Crystal record: Li6TiFe5O12 (C2)

The starting structure is Materials Project mp-861187.

Method
VASP relaxed the atoms and the lattice in PBE+U, with PBE PAW potentials (Li_sv, O, Ti_pv, Fe_pv), a 520 eV cutoff, Gaussian smearing of 0.05 eV, U = 5.3 eV on Fe d and 5×5×2 k-points along the computed cell's own vectors. r2SCAN was run once at that geometry, with no U, from the same starting spins. The spins are collinear and spin–orbit coupling is left out, so no moment has an orbital part. An atom's moment is the part within a sphere round it, so the atoms' moments needn't add up to the cell's. In a test, such moments on V to Ni lay typically 0.2 to 0.4 μB from measured ordered moments. In a test, a search of spin orders like the one below ended with antiparallel spins for three in four known antiferromagnets, and with parallel ones for seven in eight ferromagnets.

Computing times, on virtual CPUs of a shared Intel Xeon server
Method | k-points | Work | Runs | Total CPU time
PBE+U (VASP) | 5×5×2 | 1 cell of 24 atoms, relaxed | 24 | 23 h
r2SCAN (VASP) | 5×5×2 | 1 cell of 24 atoms, fixed geometry | 1 | 84 min
A total includes any relaxation, mostly from another method's geometry, and further runs for band edges, spin states, other properties or references, whose cells and meshes can differ.

The PBE+U formation energy is against the pure elements, each relaxed by the same method but with no U on Fe. It includes the fitted corrections of Wang et al. (2021) that the Materials Project uses: −0.687 eV for each O and −2.256 eV for each Fe. In a test on known compounds, such values lay typically 0.05 eV per atom from measured enthalpies, and over 0.18 in one case of ten. It doesn't show whether the crystal is stable against other compounds.

Structure
The crystal is monoclinic (C2). Its 24-atom cell in extended XYZ format, in Å:
24
Lattice="2.5528 -4.561 0.1919 2.5528 4.561 0.1919 -0.6865 0 10.0204" pbc="T T T"
Li 1.72 -2.417 2.669
Li 4.31 -0.91 2.877
Li 2.691 0.542 7.797
Li 1.728 0.542 2.607
Li 2.699 -2.417 7.735
Li 0.109 -0.91 7.527
O 3.835 -0.447 6.433
O 3.371 -0.008 1.363
O 3.134 -1.962 4.164
O 3.133 1.073 4.15
O 3.182 -3.036 1.388
O 0.775 -1.352 1.18
O 1.237 -3.036 9.016
O 3.644 -1.352 9.224
O 1.285 -1.962 6.241
O 1.286 1.073 6.254
O 1.048 -0.008 9.041
O 0.584 -0.447 3.972
Ti 2.553 -4.438 0.192
Fe 2.21 -0.473 5.202
Fe 2.553 -1.443 0.192
Fe 2.553 1.623 0.192
Fe 2.21 2.558 5.202
Fe 2.21 -3.517 5.202

Spin moments in μB, in the same order of atoms:
PBE+U: 0.00 0.00 0.00 0.00 0.00 0.00 0.09 0.07 0.08 0.11 0.06 0.07 0.06 0.07 0.08 0.11 0.07 0.09 0.00 −4.26 4.26 −3.70 4.27 4.27
r2SCAN: 0.00 0.00 0.00 0.00 0.00 0.00 0.10 0.07 0.10 0.13 0.06 0.06 0.06 0.06 0.10 0.13 0.07 0.10 0.05 −4.07 4.08 −3.62 4.09 4.09

Results
Property | Method and value
Net spin moment of the 24-atom cell | PBE+U gives 6.00 μB, r2SCAN gives 5.89 μB
Formation energy | PBE+U gives −2.137 eV/atom
Volume | PBE+U gives 9.77 Å³ per atom

In PBE+U the state given has antiparallel spins that don't cancel, and a gap at the computed k-points. Its spins started with sizes of 5 μB on Fe. The crystal was first relaxed from a start with parallel spins, and two other patterns of signs were then tried at that geometry. The lower lay 7 meV per atom of Fe below the first state, so it was relaxed in its turn and is the one given. The first had parallel spins, with a net moment of 24.00 μB for this cell. So small a difference leaves the true order open. The relaxation kept the symmetry of the atoms and their starting spins. Any distortions of under 0.02 Å were then averaged out.